Relaxed structures: SnCd3Se2Te2

Biaxial strain was applied to SnCd3Se2Te2 in the (001) plane. Positive strain is tensile. Indices refer to the conventional cell of the ordered crystal (C2/m). The atoms and the rest of the lattice relaxed, so that the only stress is the imposed one.

SnCd3Se2Te2 (C2/m), -1% biaxial strain in the (001) plane, relaxed in PBEsol (VASP):
{"group": "C2/m", "cell": {"a": 13.671, "b": 4.14, "c": 7.26, "beta": 100.76}, "sites": [["Cd", "2a", 0, 0, 0], ["Cd", "4i", 0.2391, 0, 0.774], ["Se", "4i", 0.1249, 0.5, 0.8778], ["Sn", "2d", 0, 0.5, 0.5], ["Te", "4i", 0.1327, 0, 0.3619]]}

SnCd3Se2Te2 (C2/m), +1% biaxial strain in the (001) plane, relaxed in PBEsol (VASP):
{"group": "C2/m", "cell": {"a": 13.947, "b": 4.224, "c": 7.138, "beta": 100.55}, "sites": [["Cd", "2a", 0, 0, 0], ["Cd", "4i", 0.2385, 0, 0.7738], ["Se", "4i", 0.1262, 0.5, 0.8785], ["Sn", "2d", 0, 0.5, 0.5], ["Te", "4i", 0.1322, 0, 0.3618]]}

SnCd3Se2Te2 (C2/m), +2% biaxial strain in the (001) plane, relaxed in PBEsol (VASP):
{"group": "C2/m", "cell": {"a": 14.085, "b": 4.266, "c": 7.084, "beta": 100.53}, "sites": [["Cd", "2a", 0, 0, 0], ["Cd", "4i", 0.2382, 0, 0.774], ["Se", "4i", 0.1269, 0.5, 0.8787], ["Sn", "2d", 0, 0.5, 0.5], ["Te", "4i", 0.1318, 0, 0.3616]]}

SnCd3Se2Te2 (C2/m), +2% biaxial strain in the (001) plane, other dimensions held, relaxed in PBEsol (VASP):
{"group": "C2/m", "cell": {"a": 14.085, "b": 4.266, "c": 7.201, "beta": 100.84}, "sites": [["Cd", "2a", 0, 0, 0], ["Cd", "4i", 0.2388, 0, 0.7747], ["Se", "4i", 0.1274, 0.5, 0.8771], ["Sn", "2d", 0, 0.5, 0.5], ["Te", "4i", 0.1315, 0, 0.3603]]}
